Relaxed structures: ScInTe3

A uniaxial stress strained ScInTe3 along [100]. Positive strain is tensile. Indices refer to the conventional cell of the ordered crystal (Cmc21). The atoms and the rest of the lattice relaxed, so that the only stress is the imposed one.

ScInTe3 (Cmc21), relaxed in HSE06+D3 (VASP):
{"group": "Cmc2_1", "cell": {"a": 4.29, "b": 22.049, "c": 7.05}, "sites": [["In", "4a", 0, 0.3807, 0.9201], ["Sc", "4a", 0, 0.1688, 0.9981], ["Te", "4a", 0, 0.0607, 0.2438], ["Te", "4a", 0, 0.2693, 0.7188], ["Te", "4a", 0, 0.3949, 0.3056]]}

ScInTe3 (Cmc21), relaxed in rev-vdW-DF2 (VASP):
{"group": "Cmc2_1", "cell": {"a": 4.285, "b": 21.676, "c": 7.065}, "sites": [["In", "4a", 0, 0.3806, 0.9189], ["Sc", "4a", 0, 0.1671, 0.0026], ["Te", "4a", 0, 0.056, 0.2425], ["Te", "4a", 0, 0.2663, 0.7145], ["Te", "4a", 0, 0.3981, 0.3079]]}

ScInTe3 (Cmc21), -1.5% uniaxial strain along [100], relaxed in HSE06+D3 (VASP):
{"group": "Cmc2_1", "cell": {"a": 4.226, "b": 22.15, "c": 7.074}, "sites": [["In", "4a", 0, 0.3802, 0.9204], ["Sc", "4a", 0, 0.1687, 0.999], ["Te", "4a", 0, 0.0606, 0.2421], ["Te", "4a", 0, 0.2692, 0.7209], ["Te", "4a", 0, 0.3952, 0.3041]]}

ScInTe3 (Cmc21), -1.5% uniaxial strain along [100], relaxed in rev-vdW-DF2 (VASP):
{"group": "Cmc2_1", "cell": {"a": 4.221, "b": 21.781, "c": 7.088}, "sites": [["In", "4a", 0, 0.38, 0.5808], ["Sc", "4a", 0, 0.167, 0.4964], ["Te", "4a", 0, 0.0561, 0.2593], ["Te", "4a", 0, 0.2662, 0.7835], ["Te", "4a", 0, 0.3983, 0.1937]]}

ScInTe3 (Cmc21), -1.5% uniaxial strain along [100], relaxed in r2SCAN+D3(BJ) (VASP):
{"group": "Cmc2_1", "cell": {"a": 4.224, "b": 21.938, "c": 7.088}, "sites": [["In", "4a", 0, 0.3804, 0.5806], ["Sc", "4a", 0, 0.1676, 0.4999], ["Te", "4a", 0, 0.0583, 0.2562], ["Te", "4a", 0, 0.2683, 0.7799], ["Te", "4a", 0, 0.3964, 0.1971]]}

ScInTe3 (Cmc21), -3% uniaxial strain along [100], relaxed in HSE06+D3 (VASP):
{"group": "Cmc2_1", "cell": {"a": 4.162, "b": 22.24, "c": 7.097}, "sites": [["In", "4a", 0, 0.3796, 0.9207], ["Sc", "4a", 0, 0.1686, 0], ["Te", "4a", 0, 0.0605, 0.2404], ["Te", "4a", 0, 0.269, 0.7228], ["Te", "4a", 0, 0.3955, 0.3026]]}

ScInTe3 (Cmc21), -3% uniaxial strain along [100], relaxed in rev-vdW-DF2 (VASP):
{"group": "Cmc2_1", "cell": {"a": 4.156, "b": 21.88, "c": 7.11}, "sites": [["In", "4a", 0, 0.3793, 0.9194], ["Sc", "4a", 0, 0.1669, 0.0048], ["Te", "4a", 0, 0.0561, 0.2391], ["Te", "4a", 0, 0.266, 0.7184], ["Te", "4a", 0, 0.3985, 0.3047]]}

ScInTe3 (Cmc21), -3% uniaxial strain along [100], relaxed in r2SCAN+D3(BJ) (VASP):
{"group": "Cmc2_1", "cell": {"a": 4.16, "b": 22.039, "c": 7.111}, "sites": [["In", "4a", 0, 0.3799, 0.5803], ["Sc", "4a", 0, 0.1675, 0.499], ["Te", "4a", 0, 0.0583, 0.2579], ["Te", "4a", 0, 0.2682, 0.7779], ["Te", "4a", 0, 0.3966, 0.1986]]}

ScInTe3 (Cmc21), -4.5% uniaxial strain along [100], relaxed in HSE06+D3 (VASP) (doubtful: two programs disagree under rev-vdW-DF2):
{"group": "Cmc2_1", "cell": {"a": 4.097, "b": 22.334, "c": 7.12}, "sites": [["In", "4a", 0, 0.379, 0.921], ["Sc", "4a", 0, 0.1685, 0.0009], ["Te", "4a", 0, 0.0605, 0.2387], ["Te", "4a", 0, 0.2688, 0.7247], ["Te", "4a", 0, 0.3957, 0.3011]]}

ScInTe3 (Cmc21), -4.5% uniaxial strain along [100], relaxed in rev-vdW-DF2 (VASP) (doubtful: two programs disagree under rev-vdW-DF2):
{"group": "Cmc2_1", "cell": {"a": 4.092, "b": 21.972, "c": 7.134}, "sites": [["In", "4a", 0, 0.3785, 0.9199], ["Sc", "4a", 0, 0.1668, 0.0058], ["Te", "4a", 0, 0.0562, 0.2375], ["Te", "4a", 0, 0.2657, 0.72], ["Te", "4a", 0, 0.3987, 0.3032]]}

ScInTe3 (Cmc21), -4.5% uniaxial strain along [100], relaxed in r2SCAN+D3(BJ) (VASP) (doubtful: two programs disagree under rev-vdW-DF2):
{"group": "Cmc2_1", "cell": {"a": 4.095, "b": 22.135, "c": 7.134}, "sites": [["In", "4a", 0, 0.3792, 0.9201], ["Sc", "4a", 0, 0.1674, 0.002], ["Te", "4a", 0, 0.0583, 0.2404], ["Te", "4a", 0, 0.268, 0.724], ["Te", "4a", 0, 0.3968, 0.2999]]}

ScInTe3 (Cmc21), -4.5% uniaxial strain along [100], other dimensions held, relaxed in HSE06+D3 (VASP):
{"group": "Cmc2_1", "cell": {"a": 4.097, "b": 22.048, "c": 7.05}, "sites": [["In", "4a", 0, 0.3799, 0.9198], ["Sc", "4a", 0, 0.1674, 0.002], ["Te", "4a", 0, 0.0581, 0.2391], ["Te", "4a", 0, 0.2683, 0.7234], ["Te", "4a", 0, 0.3975, 0.302]]}

ScInTe3 (Cmc21), -4.5% uniaxial strain along [100], other dimensions held, relaxed in rev-vdW-DF2 (VASP):
{"group": "Cmc2_1", "cell": {"a": 4.092, "b": 21.676, "c": 7.065}, "sites": [["In", "4a", 0, 0.3788, 0.9185], ["Sc", "4a", 0, 0.1659, 0.0076], ["Te", "4a", 0, 0.054, 0.2389], ["Te", "4a", 0, 0.2646, 0.7176], ["Te", "4a", 0, 0.4001, 0.3037]]}

ScInTe3 (Cmc21), -4.5% uniaxial strain along [100], other dimensions held, relaxed in r2SCAN+D3(BJ) (VASP):
{"group": "Cmc2_1", "cell": {"a": 4.095, "b": 21.835, "c": 7.065}, "sites": [["In", "4a", 0, 0.3799, 0.919], ["Sc", "4a", 0, 0.1665, 0.0032], ["Te", "4a", 0, 0.056, 0.2411], ["Te", "4a", 0, 0.2673, 0.7223], ["Te", "4a", 0, 0.3984, 0.3008]]}
